Orthorhombic Er2EuRu2Ga3 from first principles

The starting structure is that of Er3Ru2Ge3 (Cmcm), with the Er on one of its sites replaced by Eu, and Ge replaced by Ga.

Method
VASP relaxed the atoms and the lattice in PBE+U, with PBE PAW potentials (Ga_d, Ru_pv, Eu, Er_3), a 520 eV cutoff, Gaussian smearing of 0.1 eV, U = 6 eV on Eu f and 7×7×2 k-points along the computed cell's own vectors. The spins are collinear and spin–orbit coupling is left out, so no moment has an orbital part. An atom's moment is the part within a sphere round it, so the atoms' moments needn't add up to the cell's. In a test, a search of spin orders like the one below ended with antiparallel spins for three in four known antiferromagnets, and with parallel ones for seven in eight ferromagnets.

Computing times, on virtual CPUs of a shared Intel Xeon server
Method | k-points | Work | Runs | Total CPU time
PBE+U (VASP) | 7×7×2 | 1 cell of 16 atoms, relaxed | 8 | 44 h
A total includes any relaxation, mostly from another method's geometry, and further runs for band edges, spin states, other properties or references, whose cells and meshes can differ.

The 4f electrons of Er are frozen in the core, as in Er³⁺, so no computed moment includes theirs. By Hund's rules the free ion has 9 μB, from spin and orbit together, and a crystal's field can lower that. The PBE+U formation energy is against the pure elements, each relaxed by the same method, and has no fitted corrections. In a test on known compounds, such values lay typically 0.05 eV per atom from measured enthalpies, and over 0.18 in one case of ten. It doesn't show whether the crystal is stable against other compounds.

Structure
The crystal is orthorhombic (Cmcm). Its 16-atom cell in POSCAR format:
Er2EuRu2Ga3
1.0
2.2272 -5.142 0
2.2272 5.142 0
0 0 14.734
Ga Ru Eu Er
6 4 2 4
Direct
0.6126 0.3874 0.9563
0.3874 0.6126 0.0437
0.6126 0.3874 0.5437
0.3874 0.6126 0.4563
0.2848 0.7152 0.75
0.7152 0.2848 0.25
0.783 0.217 0.417
0.217 0.783 0.583
0.783 0.217 0.083
0.217 0.783 0.917
0.5873 0.4127 0.75
0.4127 0.5873 0.25
0.8999 0.1001 0.8979
0.1001 0.8999 0.1021
0.8999 0.1001 0.6021
0.1001 0.8999 0.3979

Spin moments in μB, without the 4f electrons of Er, in the same order of atoms:
PBE+U: 0.00 0.00 0.00 0.00 0.01 0.01 −0.01 −0.01 −0.01 −0.01 6.73 6.73 0.03 0.03 0.03 0.03

Results
Net spin moment of the 16-atom cell, without the 4f electrons of Er: PBE+U gives 14.50 μB
Formation energy: PBE+U gives −0.486 eV/atom
Volume: PBE+U gives 21.09 Å³ per atom

In PBE+U the state given has parallel spins, and no gap or one of under 0.1 eV. Its spins started with sizes of 7 μB on Eu. The crystal was first relaxed from a start with parallel spins, and one other pattern of signs was then tried at that geometry. The first state is the one given. The other had antiparallel spins that cancel, and lay 2 meV per atom of Eu above it. So small a difference leaves the true order open. The relaxation kept the symmetry of the atoms and their starting spins. Any distortions of under 0.02 Å were then averaged out.